Relaxed structures from a DFT study of interstitial Fe in GeAsSe (Pnna)

They can include metastable forms and reference structures, such as a clean host or a free molecule. Learned potentials proposed many of the starting structures, and made any amorphous part.

A periodic cell (As16FeGe16Se16, charge +1, atomic moments summing to 2.9 μB), relaxed in r2SCAN+rVV10:
49
Lattice="10.1717 0 0 0 10.1885 0 0 0 11.9088" pbc="T T T"
Se 7.251 1.569 1.333
Se 0.375 8.601 1.33
Se 5.43 8.565 1.316
Se 2.122 1.609 1.372
As 8.134 5.927 1.434
As 4.607 4.218 1.47
As 2.874 5.955 1.534
As 9.838 4.155 1.577
Ge 6.324 10.167 2.815
Ge 1.238 0.003 2.851
Ge 6.357 5.122 2.932
Ge 3.956 7.648 2.94
Ge 9.114 7.62 2.95
Ge 8.697 2.502 2.973
Ge 3.588 2.556 2.989
Ge 1.264 5.089 3.201
As 4.673 0.882 4.428
As 2.927 9.308 4.425
As 7.99 9.268 4.402
As 9.724 0.857 4.462
Se 7.089 3.5 4.522
Se 5.583 6.73 4.533
Se 2.244 3.552 4.688
Se 0.3 6.668 4.662
Fe 6.323 5.054 6.281
Se 4.731 3.539 7.348
Se 9.725 3.52 7.298
Se 2.875 6.66 7.28
Se 7.883 6.652 7.296
As 2.097 0.909 7.535
As 0.365 9.33 7.488
As 5.45 9.341 7.517
As 7.199 0.911 7.558
Ge 3.74 5.123 8.849
Ge 8.843 5.082 8.834
Ge 1.474 7.675 8.925
Ge 0.98 2.571 8.967
Ge 6.498 7.695 9.008
Ge 3.777 0.035 9.121
Ge 8.892 0.02 9.126
Ge 6.135 2.54 9.069
As 2.04 4.258 10.41
As 0.341 6.032 10.364
As 5.408 6.014 10.425
As 7.163 4.278 10.465
Se 4.616 1.639 10.647
Se 9.757 1.617 10.637
Se 2.881 8.621 10.595
Se 8.011 8.592 10.602

A periodic cell (As16FeGe16Se16, charge +1, atomic moments summing to 2.9 μB), relaxed in r2SCAN+rVV10:
49
Lattice="10.1717 0 0 0 10.1885 0 0 0 11.9088" pbc="T T T"
Se 5.52 8.552 1.243
Se 7.31 1.565 1.291
Se 2.099 1.671 1.331
Se 0.437 8.536 1.274
As 4.79 4.188 1.524
As 9.828 4.181 1.541
As 3.033 5.902 1.499
As 8.108 5.923 1.538
Ge 1.286 10.141 2.783
Ge 6.421 10.132 2.753
Ge 3.719 2.518 2.949
Ge 4.093 7.614 2.906
Ge 8.715 2.517 2.962
Ge 9.191 7.602 2.957
Ge 1.344 5.064 3.11
Ge 6.421 5.086 3.148
As 2.994 9.287 4.339
As 4.768 0.832 4.375
As 9.809 0.844 4.391
As 8.067 9.265 4.374
Se 2.263 3.456 4.575
Se 7.325 3.492 4.633
Se 0.441 6.647 4.613
Se 5.476 6.68 4.61
Se 8.012 6.575 7.175
Se 9.849 3.385 7.324
Se 4.674 3.5 7.278
Se 2.934 6.738 7.252
As 5.602 9.297 7.395
As 0.42 9.358 7.395
As 2.229 0.875 7.466
As 7.285 0.935 7.501
Ge 8.905 5.038 8.722
Ge 3.821 5.146 8.752
Ge 6.679 7.625 8.837
Ge 1.439 7.675 8.837
Ge 6.109 2.575 8.923
Ge 1.211 2.573 8.994
Ge 3.928 10.104 9.013
Ge 8.968 0.02 9.055
As 0.349 6.043 10.3
As 5.52 6.024 10.298
As 7.201 4.245 10.355
As 2.133 4.375 10.393
Se 8.084 8.573 10.506
Se 4.764 1.493 10.624
Se 2.856 8.635 10.569
Se 9.924 1.536 10.67
Fe 2.192 0.939 10.818

A periodic cell (As16FeGe16Se16, charge +1, atomic moments summing to 4.2 μB), relaxed in r2SCAN+rVV10:
49
Lattice="10.1717 0 0 0 10.1885 0 0 0 11.9088" pbc="T T T"
Se 0.343 8.61 1.312
Se 2.089 1.595 1.387
Se 7.169 1.592 1.425
As 4.578 4.231 1.363
As 8.15 5.909 1.395
Se 5.435 8.59 1.36
As 2.852 5.969 1.482
As 9.829 4.122 1.58
Ge 6.335 5.083 2.828
Ge 9.104 7.6 2.933
Ge 3.902 7.66 2.9
Ge 1.219 10.173 2.858
Ge 6.282 10.165 2.929
Ge 3.636 2.527 2.979
Ge 8.71 2.472 2.992
Ge 1.284 5.068 3.174
As 8.002 9.232 4.427
As 9.719 0.836 4.499
Se 7.083 3.539 4.517
Se 5.55 6.656 4.463
As 2.885 9.257 4.454
As 4.612 0.826 4.553
Se 0.31 6.651 4.63
Se 2.265 3.556 4.674
Fe 6.267 5.118 6.282
Se 9.744 3.571 7.326
Se 2.936 6.63 7.323
Se 7.862 6.666 7.34
Se 4.706 3.547 7.388
As 5.494 9.437 7.356
As 2.088 0.959 7.496
As 7.248 0.963 7.498
As 0.405 9.335 7.48
Ge 8.858 5.114 8.879
Ge 1.521 7.695 8.926
Ge 3.818 0.058 9.005
Ge 0.972 2.574 8.986
Ge 3.771 5.132 8.965
Ge 6.341 7.736 9.043
Ge 8.888 0.003 9.088
Ge 6.218 2.544 9.063
As 2.008 4.268 10.446
As 0.355 6.09 10.387
As 7.223 4.244 10.515
Se 2.966 8.653 10.546
Se 4.642 1.643 10.573
Se 9.752 1.583 10.63
As 5.446 5.927 10.577
Se 8.029 8.558 10.55

A periodic cell (As16FeGe16Se16, atomic moments summing to 2 μB), relaxed in r2SCAN+rVV10:
49
Lattice="10.1717 0 0 0 10.1885 0 0 0 11.9088" pbc="T T T"
Se 7.284 1.604 1.312
Se 0.384 8.604 1.283
Se 5.497 8.587 1.262
Se 2.168 1.621 1.354
As 3.024 5.894 1.515
As 4.767 4.167 1.569
As 9.83 4.198 1.592
As 8.099 5.94 1.564
Ge 1.284 10.177 2.804
Ge 6.378 10.175 2.775
Ge 4.068 7.629 2.912
Ge 3.633 2.531 3.003
Ge 8.706 2.528 2.989
Ge 9.177 7.637 2.969
Ge 1.351 5.087 3.153
Ge 6.405 5.098 3.163
As 4.714 0.841 4.406
As 9.788 0.857 4.42
As 2.963 9.271 4.378
As 8.033 9.295 4.388
Se 0.492 6.731 4.606
Se 5.475 6.718 4.611
Se 2.28 3.542 4.676
Se 7.31 3.51 4.655
Se 8.185 6.877 6.943
Se 9.913 3.5 7.189
Se 2.955 6.675 7.322
Se 4.943 3.679 7.41
As 0.428 9.335 7.445
As 2.194 0.896 7.521
As 5.534 9.393 7.477
As 7.235 0.985 7.593
Fe 6.694 5.46 8.356
Ge 8.97 5.182 8.552
Ge 6.674 7.712 8.827
Ge 1.055 2.556 8.929
Ge 3.77 5.132 8.92
Ge 1.485 7.67 8.912
Ge 8.955 0.026 9.083
Ge 3.83 10.166 9.115
Ge 6.153 2.511 9.187
As 0.312 6.019 10.291
As 2.021 4.258 10.393
As 7.189 4.261 10.505
As 5.429 5.973 10.494
Se 8.072 8.592 10.534
Se 9.831 1.608 10.599
Se 2.876 8.609 10.598
Se 4.576 1.592 10.675

A periodic cell (As16FeGe16Se16), relaxed in r2SCAN+rVV10:
49
Lattice="10.1717 0 0 0 10.1885 0 0 0 11.9088" pbc="T T T"
Se 2.154 1.581 1.324
Se 7.285 1.577 1.308
Se 0.373 8.559 1.285
Se 5.488 8.558 1.271
As 4.748 4.152 1.528
As 2.999 5.88 1.521
As 8.097 5.894 1.548
As 9.838 4.159 1.577
Ge 1.282 10.141 2.788
Ge 6.379 10.149 2.775
Ge 4.069 7.594 2.923
Ge 3.627 2.502 2.955
Ge 8.705 2.502 2.984
Ge 9.156 7.595 2.963
Ge 6.392 5.054 3.138
Ge 1.335 5.059 3.164
As 4.697 0.822 4.38
As 9.782 0.814 4.402
As 2.955 9.242 4.37
As 8.023 9.251 4.392
Se 7.299 3.478 4.642
Se 0.43 6.678 4.626
Se 5.483 6.667 4.608
Se 2.297 3.499 4.652
Se 10.053 3.473 7.103
Se 8.213 6.943 7.207
Se 2.929 6.684 7.316
As 5.492 9.49 7.414
As 2.158 0.855 7.486
As 7.23 1.033 7.541
Se 5.301 4.045 7.545
As 0.385 9.314 7.454
Fe 6.854 5.609 8.476
Ge 9.031 4.999 8.551
Ge 1.098 2.526 8.911
Ge 1.453 7.649 8.914
Ge 6.432 7.833 8.917
Ge 3.767 5.222 8.97
Ge 8.895 0.037 9.075
Ge 3.782 10.171 9.081
Ge 6.205 2.503 9.215
As 0.318 5.944 10.279
As 2.058 4.219 10.411
As 7.28 4.29 10.425
As 5.48 6.065 10.465
Se 4.516 1.628 10.612
Se 9.833 1.606 10.564
Se 2.854 8.606 10.586
Se 7.878 8.749 10.587

A periodic cell (As16FeGe16Se16, atomic moments summing to 3.5 μB), relaxed in r2SCAN+rVV10:
49
Lattice="10.1717 0 0 0 10.1885 0 0 0 11.9088" pbc="T T T"
Se 2.149 1.607 1.345
Se 7.253 1.583 1.333
Se 0.379 8.606 1.282
Se 5.476 8.597 1.284
As 4.708 4.184 1.475
As 2.968 5.919 1.497
As 8.12 5.918 1.52
As 9.834 4.157 1.571
Ge 1.286 10.17 2.809
Ge 6.349 10.169 2.823
Ge 4.045 7.617 2.915
Ge 9.161 7.624 2.947
Ge 3.647 2.518 2.983
Ge 8.688 2.517 2.988
Ge 1.332 5.069 3.147
Ge 6.378 5.084 3.066
As 9.765 0.836 4.411
As 2.939 9.24 4.398
As 8.022 9.256 4.396
As 4.673 0.82 4.452
Se 7.265 3.526 4.609
Se 0.429 6.69 4.603
Se 5.472 6.667 4.573
Se 2.268 3.53 4.659
Se 8.105 6.893 7.11
Se 9.866 3.566 7.238
As 5.562 9.564 7.287
Se 4.981 3.718 7.429
Se 3.018 6.636 7.353
As 2.159 0.953 7.457
As 7.335 1.055 7.5
As 0.457 9.329 7.453
Fe 6.58 5.415 8.475
Ge 9.002 5.237 8.646
Ge 6.421 7.833 8.842
Ge 1.048 2.577 8.94
Ge 1.569 7.694 8.915
Ge 3.861 0.048 8.985
Ge 3.832 5.137 9.02
Ge 8.942 0.001 9.069
Ge 6.245 2.484 9.14
As 0.372 6.08 10.337
As 7.383 4.122 10.516
As 2.028 4.258 10.454
Se 3.028 8.635 10.531
Se 7.957 8.64 10.526
Se 4.613 1.621 10.596
Se 9.869 1.553 10.596
As 5.547 5.76 10.726

A periodic cell (As16FeGe16Se16, charge -1, atomic moments summing to 1.2 μB), relaxed in r2SCAN+rVV10:
49
Lattice="10.1717 0 0 0 10.1885 0 0 0 11.9088" pbc="T T T"
As 8.464 5.672 0.775
Se 2.294 1.423 1.357
As 9.991 3.863 1.379
Se 0.286 8.53 1.449
Se 5.43 8.585 1.391
Se 7.096 1.664 1.475
As 4.677 4.22 1.625
As 2.932 5.966 1.572
Ge 1.197 10.172 2.879
Ge 6.318 10.158 2.923
Ge 3.604 2.499 3.029
Fe 8.595 5.198 3.014
Ge 8.921 7.534 3
Ge 3.966 7.649 3.031
Ge 8.587 2.625 3.085
Ge 1.24 4.993 3.068
Ge 6.332 5.161 3.224
As 4.623 0.825 4.514
As 9.701 0.898 4.467
As 2.842 9.273 4.49
As 8.007 9.289 4.487
Se 2.137 3.458 4.637
Se 0.165 6.413 4.673
Se 5.3 6.691 4.732
Se 7.186 3.585 4.854
Se 2.88 6.633 7.247
Se 4.605 3.439 7.279
Se 7.901 6.6 7.332
Se 9.723 3.478 7.398
As 2.118 0.932 7.53
As 7.189 0.86 7.504
As 5.446 9.287 7.512
As 0.377 9.353 7.47
Ge 3.761 5.063 8.776
Ge 6.114 2.559 8.935
Ge 8.841 5.091 8.893
Ge 1.458 7.647 8.866
Ge 1 2.534 9.034
Ge 6.517 7.629 8.972
Ge 3.785 0.005 9.11
Ge 8.857 10.172 9.103
As 2.075 4.259 10.423
As 0.385 6.045 10.395
As 5.394 5.976 10.403
As 7.137 4.244 10.508
Se 4.699 1.578 10.606
Se 2.865 8.576 10.559
Se 7.978 8.566 10.602
Se 9.751 1.533 10.664

A periodic cell (As16FeGe16Se16, charge -2), relaxed in r2SCAN+rVV10:
49
Lattice="10.1717 0 0 0 10.1885 0 0 0 11.9088" pbc="T T T"
Se 7.371 1.532 1.271
Se 2.284 1.43 1.357
Se 5.458 8.635 1.433
As 4.365 4.58 1.528
As 8.089 5.932 1.513
As 9.888 4.256 1.598
Se 0.943 8.048 1.627
Fe 2.737 6.351 1.696
Ge 6.446 0.023 2.83
Ge 8.769 2.546 2.906
Ge 3.626 2.657 2.959
Ge 6.291 5.099 3.046
Ge 1.512 10.059 2.954
Ge 9.195 7.46 3.103
Ge 4.002 7.58 3.074
Ge 1.45 5.226 3.23
As 9.88 0.864 4.344
As 4.832 1.028 4.422
As 8.136 9.286 4.364
Se 7.262 3.464 4.52
Se 2.102 3.386 4.644
As 3.188 9.372 4.584
Se 5.605 6.696 4.674
Se 0.081 6.354 4.879
Se 9.825 3.443 7.201
Se 4.647 3.522 7.338
As 2.085 0.896 7.414
Se 7.792 6.579 7.381
As 0.293 9.323 7.358
As 7.059 0.736 7.521
Se 3.004 6.776 7.508
As 5.345 9.115 7.678
Ge 8.86 4.953 8.727
Ge 6.058 2.46 8.941
Ge 1.1 2.586 8.939
Ge 1.279 7.67 8.88
Ge 3.823 5.075 8.97
Ge 8.838 10.159 9.047
Ge 3.632 0.019 9.121
Ge 6.528 7.54 9.167
As 0.246 5.995 10.338
As 7.381 3.916 10.369
Se 9.776 1.561 10.523
As 2.06 4.378 10.536
Se 4.587 1.588 10.614
As 5.598 5.732 10.567
Se 8.046 8.601 10.653
Se 2.169 9.073 10.658
As 3.455 6.918 11.556

A periodic cell (As16FeGe16Se16, charge -2, atomic moments summing to 1.9 μB), relaxed in r2SCAN+rVV10:
49
Lattice="10.1717 0 0 0 10.1885 0 0 0 11.9088" pbc="T T T"
Se 7.399 1.52 1.248
Se 2.19 1.414 1.368
Se 5.427 8.696 1.356
As 4.258 4.526 1.483
As 8.05 5.904 1.517
As 9.874 4.254 1.591
Se 0.822 8.057 1.617
Fe 2.607 6.314 1.653
Ge 6.423 0.04 2.809
Ge 8.76 2.535 2.903
Ge 3.572 2.632 2.932
Ge 6.21 5.072 3.01
Ge 4.024 7.633 3.034
Ge 1.469 10.028 2.981
Ge 9.107 7.459 3.116
Ge 1.356 5.173 3.296
As 9.832 0.844 4.364
As 4.822 1.069 4.401
As 8.067 9.289 4.39
Se 7.223 3.454 4.485
Se 5.649 6.737 4.624
As 3.206 9.394 4.572
Se 2.098 3.366 4.673
Se 0.031 6.372 4.899
Se 9.821 3.468 7.219
As 0.353 9.35 7.335
As 2.153 0.923 7.422
Se 4.742 3.533 7.359
Se 7.782 6.567 7.4
As 7.099 0.748 7.538
Se 3.074 6.781 7.508
As 5.389 9.132 7.709
Ge 8.885 4.988 8.775
Ge 1.078 2.558 8.912
Ge 1.335 7.67 8.86
Ge 6.116 2.465 8.985
Ge 3.875 5.077 8.98
Ge 8.887 10.139 9.036
Ge 3.678 0.044 9.146
Ge 6.552 7.54 9.204
As 7.414 3.936 10.418
As 2.087 4.268 10.442
As 0.356 5.975 10.353
Se 9.811 1.544 10.527
Se 4.611 1.611 10.646
As 5.62 5.734 10.618
Se 8.134 8.568 10.652
Se 2.199 9.079 10.653
As 3.475 6.999 11.543

A periodic cell (As16FeGe16Se16, charge -3, atomic moments summing to 2.7 μB), relaxed in r2SCAN+rVV10:
49
Lattice="10.1717 0 0 0 10.1885 0 0 0 11.9088" pbc="T T T"
As 4.648 4.33 1.201
As 9.661 4.419 1.2
Se 7.133 1.539 1.326
Se 0.358 8.636 1.317
Se 2.105 1.587 1.367
As 2.961 6.114 1.354
As 7.972 6.18 1.377
Se 5.507 8.668 1.435
Ge 8.848 2.567 2.706
Ge 6.351 5.063 2.843
Ge 1.225 5.158 2.827
Ge 3.865 2.486 2.871
Ge 9.074 7.693 2.95
Ge 6.346 0.055 3.031
Ge 4.08 7.574 2.968
Ge 1.37 10.021 2.961
Fe 0.79 1.948 3.529
Se 7.356 3.534 4.339
Se 2.236 3.671 4.455
Se 5.401 6.412 4.535
Se 0.327 6.584 4.499
As 3 9.079 4.516
As 7.995 9.204 4.514
As 4.613 0.725 4.718
As 9.608 0.832 5.054
As 0.522 9.366 7.285
As 5.62 9.387 7.3
As 2.233 0.957 7.444
Se 4.853 3.619 7.405
Se 9.888 3.616 7.354
Se 8.001 6.641 7.386
Se 3.045 6.655 7.418
As 7.308 0.971 7.484
Ge 1.141 2.568 8.943
Ge 8.952 5.135 8.92
Ge 6.22 2.527 9.019
Ge 3.919 5.117 8.999
Ge 1.499 7.696 8.969
Ge 6.513 7.687 9.049
Ge 3.915 10.154 8.963
Ge 9.015 10.158 8.972
Se 9.912 1.521 10.542
As 7.332 4.128 10.498
As 2.179 4.178 10.475
As 0.502 5.974 10.488
Se 4.739 1.519 10.571
Se 3.089 8.599 10.563
Se 8.235 8.586 10.555
As 5.604 5.867 10.663

A periodic cell (As16FeGe16Se16, charge -3, atomic moments summing to 2.7 μB), relaxed in r2SCAN+rVV10:
49
Lattice="10.1717 0 0 0 10.1885 0 0 0 11.9088" pbc="T T T"
Se 1.74 2.121 0.879
Se 0.37 8.546 1.202
Se 7.251 1.63 1.319
As 9.722 4.316 1.396
As 4.658 4.327 1.478
As 7.95 6.029 1.54
Se 5.261 8.73 1.517
As 2.972 6.084 1.576
Ge 1.555 0.089 2.452
Ge 3.504 2.414 2.548
Ge 8.799 2.558 2.861
Ge 9.123 7.705 2.889
Fe 3.959 0.086 2.992
Ge 6.332 0.199 3.008
Ge 1.255 5.072 3.021
Ge 6.344 5.05 3.124
Ge 3.899 7.607 3.298
As 10.014 0.864 4.192
Se 2.223 3.414 4.377
As 8.169 9.409 4.362
Se 7.387 3.475 4.571
Se 0.24 6.558 4.557
Se 5.529 6.611 4.708
As 2.627 9.046 4.837
As 4.397 0.612 5.183
Se 3.017 6.723 7.212
Se 4.763 3.51 7.257
Se 9.937 3.518 7.314
As 5.548 9.309 7.261
As 7.303 0.853 7.432
Se 8.011 6.678 7.36
As 2.087 0.906 7.515
As 0.394 9.28 7.504
Ge 3.831 5.086 8.79
Ge 8.941 5.077 8.797
Ge 6.196 2.511 8.876
Ge 1.559 7.606 8.881
Ge 3.874 10.144 8.93
Ge 6.49 7.643 9.002
Ge 1.049 2.511 9.068
Ge 8.855 10.105 9.107
As 7.272 4.153 10.371
As 5.537 5.866 10.421
As 0.449 5.985 10.369
Se 4.74 1.526 10.487
As 2.167 4.211 10.475
Se 3.017 8.582 10.501
Se 9.654 1.568 10.595
Se 8.021 8.536 10.658

A periodic cell (As16FeGe16Se16, charge -3, atomic moments summing to 1.3 μB), relaxed in r2SCAN+rVV10:
49
Lattice="10.1717 0 0 0 10.1885 0 0 0 11.9088" pbc="T T T"
Se 1.853 2.103 0.882
As 9.601 4.349 1.282
Se 7.105 1.421 1.413
As 4.755 4.226 1.428
As 2.974 5.899 1.476
Se 5.375 8.599 1.505
Se 0.507 8.742 1.479
As 7.981 6.165 1.603
Ge 3.722 2.216 2.619
Ge 8.722 2.523 2.769
Fe 0.816 2.314 2.931
Ge 1.278 4.874 2.969
Ge 1.382 0.074 3.117
Ge 6.344 5.086 3.082
Ge 3.943 7.527 3.073
Ge 9.249 7.665 3.051
Ge 6.325 10.1 3.104
Se 2.43 3.403 4.499
Se 7.377 3.5 4.503
As 8.147 9.284 4.514
Se 0.426 6.436 4.58
As 2.96 9.157 4.637
As 9.84 0.928 4.735
Se 5.377 6.52 4.69
As 4.69 0.702 4.809
As 5.588 9.393 7.234
Se 4.854 3.553 7.284
Se 9.913 3.611 7.305
Se 3.029 6.703 7.294
Se 7.974 6.7 7.379
As 2.142 0.916 7.468
As 7.327 0.906 7.461
As 0.462 9.279 7.46
Ge 3.925 5.109 8.823
Ge 8.941 5.139 8.835
Ge 3.92 0.009 8.92
Ge 6.249 2.547 8.933
Ge 1.585 7.66 8.934
Ge 1.099 2.577 8.966
Ge 6.517 7.733 9.066
Ge 8.949 10.151 9.075
As 7.321 4.171 10.437
As 2.205 4.252 10.413
As 0.48 6.019 10.394
Se 4.768 1.562 10.508
As 5.576 5.889 10.484
Se 3.07 8.647 10.52
Se 9.799 1.601 10.56
Se 8.193 8.576 10.658

A periodic cell (As16FeGe16Se16, charge -3, atomic moments summing to 4.1 μB), relaxed in r2SCAN+rVV10:
49
Lattice="10.1717 0 0 0 10.1885 0 0 0 11.9088" pbc="T T T"
As 9.342 4.586 0.914
Se 7.171 1.484 1.293
As 7.803 6.418 1.34
As 4.711 4.237 1.436
As 2.917 5.913 1.383
Se 5.29 8.718 1.37
Se 0.4 8.824 1.38
Se 2.275 1.627 1.517
Ge 8.809 2.746 2.551
Ge 1.042 4.747 2.661
Ge 6.376 5.232 2.935
Ge 3.903 7.581 2.939
Ge 9.172 7.674 2.917
Ge 6.393 10.139 2.931
Ge 1.309 0.016 3.104
Ge 3.885 2.56 3.144
Fe 0.853 2.393 3.557
Se 7.444 3.662 4.332
Se 0.394 6.406 4.332
As 8.047 9.174 4.463
As 4.753 0.723 4.621
Se 5.394 6.644 4.55
As 2.985 9.187 4.561
As 9.692 0.773 4.871
Se 2.504 3.572 4.873
Se 4.751 3.506 7.31
As 0.528 9.325 7.341
Se 9.897 3.538 7.35
Se 8.034 6.578 7.377
Se 3.013 6.65 7.363
As 5.607 9.278 7.43
As 2.266 0.892 7.465
As 7.288 0.879 7.486
Ge 6.193 2.532 8.943
Ge 3.904 5.077 8.887
Ge 8.974 5.057 8.924
Ge 1.174 2.529 8.959
Ge 6.616 7.619 9.037
Ge 1.504 7.659 8.962
Ge 3.902 10.112 9.044
Ge 9.021 10.158 9.005
As 7.322 4.094 10.497
As 2.2 4.195 10.459
As 5.596 5.856 10.526
As 0.482 5.96 10.491
Se 4.757 1.524 10.562
Se 9.931 1.518 10.577
Se 3.041 8.551 10.603
Se 8.201 8.586 10.581

A periodic cell (As16FeGe16Se16, charge -1, atomic moments summing to 1 μB), relaxed in r2SCAN+rVV10:
49
Lattice="10.1717 0 0 0 10.1885 0 0 0 11.9088" pbc="T T T"
Se 7.429 1.546 1.246
Se 2.227 1.432 1.349
Se 5.498 8.648 1.39
As 4.319 4.548 1.505
As 8.083 5.941 1.519
As 9.908 4.288 1.598
Se 0.869 8.065 1.647
Fe 2.66 6.344 1.696
Ge 6.472 0.052 2.797
Ge 3.581 2.648 2.939
Ge 8.787 2.565 2.912
Ge 6.257 5.078 3.001
Ge 4.038 7.637 3.01
Ge 1.472 10.068 2.957
Ge 9.15 7.463 3.14
Ge 1.407 5.221 3.341
As 9.861 0.869 4.369
As 4.828 1.038 4.378
As 8.103 9.304 4.383
Se 7.224 3.459 4.487
As 3.191 9.374 4.542
Se 5.549 6.669 4.628
Se 2.102 3.366 4.677
Se 0.039 6.372 4.934
Se 9.812 3.467 7.189
Se 4.709 3.522 7.347
As 2.136 0.89 7.438
Se 7.766 6.589 7.379
As 0.328 9.322 7.354
As 7.077 0.731 7.545
Se 3.052 6.786 7.51
As 5.358 9.124 7.706
Ge 8.857 4.984 8.726
Ge 1.047 2.549 8.883
Ge 1.32 7.662 8.877
Ge 6.094 2.458 8.973
Ge 3.849 5.061 8.954
Ge 8.865 10.139 9.044
Ge 3.669 0.035 9.17
Ge 6.536 7.54 9.191
As 0.311 5.95 10.322
As 7.4 3.943 10.388
As 2.048 4.23 10.415
Se 9.786 1.564 10.517
As 5.606 5.719 10.588
Se 4.611 1.611 10.653
Se 8.11 8.565 10.651
Se 2.175 9.08 10.681
As 3.427 6.964 11.616

A periodic cell (As32FeGe32Se32, charge +2, atomic moments summing to 3.7 μB), relaxed in r2SCAN+rVV10:
97
Lattice="10.1717 10.1885 0 10.1717 -10.1885 0 10.1717 0 -11.9088" pbc="T T T"
Se 15.641 -1.603 -10.598
Se 20.713 -1.609 -10.586
Se 25.823 -1.613 -10.575
Se 12.363 1.57 -10.593
Se 17.392 1.62 -10.565
Se 22.531 1.579 -10.575
Se 27.639 1.578 -10.582
Se 20.785 8.535 -10.566
As 13.171 -4.218 -10.382
As 14.843 4.188 -10.373
As 19.975 4.202 -10.439
As 18.206 5.955 -10.448
As 14.892 -5.991 -10.322
As 19.967 -5.981 -10.335
As 18.222 -4.235 -10.338
As 23.294 -4.226 -10.328
Ge 11.467 -0.004 -9.088
Ge 16.535 -0.024 -9.091
Ge 21.638 -0.031 -9.099
Ge 26.708 0.006 -9.096
Ge 18.943 2.497 -9.016
Ge 19.223 7.672 -9.017
Ge 18.861 -7.642 -8.907
Ge 14.244 -2.551 -8.916
Ge 19.31 -2.559 -8.906
Ge 24.402 -2.549 -8.91
Ge 13.751 2.534 -8.916
Ge 23.943 2.531 -8.913
Ge 21.661 5.044 -8.845
Ge 16.516 5.136 -8.843
Ge 16.554 -5.094 -8.725
Ge 21.62 -5.096 -8.725
As 8.047 -0.868 -7.496
As 13.138 -0.88 -7.482
As 18.21 -0.877 -7.483
As 23.308 -0.875 -7.481
As 9.798 0.872 -7.491
As 14.866 0.866 -7.496
As 19.963 0.862 -7.506
As 25.051 0.879 -7.482
Se 10.478 -3.572 -7.313
Se 22.517 3.527 -7.265
Se 17.534 3.573 -7.316
Se 15.669 6.663 -7.26
Se 17.454 -6.687 -7.24
Se 15.646 -3.493 -7.242
Se 20.729 -3.492 -7.236
Se 12.359 3.497 -7.246
Fe 19.104 5.082 -6.193
Se 14.881 -6.689 -4.646
Se 13.02 -3.528 -4.622
Se 18.163 -3.487 -4.629
Se 9.788 3.485 -4.637
Se 14.927 3.521 -4.628
Se 13.059 6.683 -4.647
Se 8.168 -3.453 -4.475
Se 19.793 3.448 -4.459
As 5.473 -0.865 -4.436
As 10.58 -0.879 -4.367
As 15.64 -0.87 -4.368
As 20.71 -0.873 -4.405
As 7.232 0.874 -4.412
As 12.308 0.878 -4.381
As 17.371 0.884 -4.373
As 22.472 0.862 -4.429
Ge 14.012 -5.08 -3.154
Ge 8.89 5.094 -3.158
Ge 13.942 5.084 -3.161
Ge 16.766 -2.53 -2.955
Ge 11.195 2.546 -2.96
Ge 6.133 2.555 -2.984
Ge 11.65 7.646 -2.985
Ge 11.333 -7.668 -2.895
Ge 8.889 -5.086 -2.877
Ge 6.468 -2.507 -2.917
Ge 11.678 -2.537 -2.923
Ge 16.284 2.554 -2.924
Ge 3.811 0.008 -2.811
Ge 8.892 0.007 -2.795
Ge 13.976 0.016 -2.77
Ge 19.065 0.019 -2.791
As 10.552 5.981 -1.558
As 12.384 -5.956 -1.5
As 15.66 -4.202 -1.54
As 7.223 4.228 -1.548
As 12.29 4.226 -1.539
As 15.562 5.993 -1.522
As 10.649 -4.204 -1.419
As 17.292 4.238 -1.416
Se 9.81 -8.547 -1.312
Se 2.884 -1.567 -1.325
Se 7.971 -1.614 -1.325
Se 13.099 -1.583 -1.274
Se 18.17 -1.559 -1.29
Se 4.725 1.591 -1.317
Se 9.782 1.592 -1.291
Se 14.852 1.618 -1.273
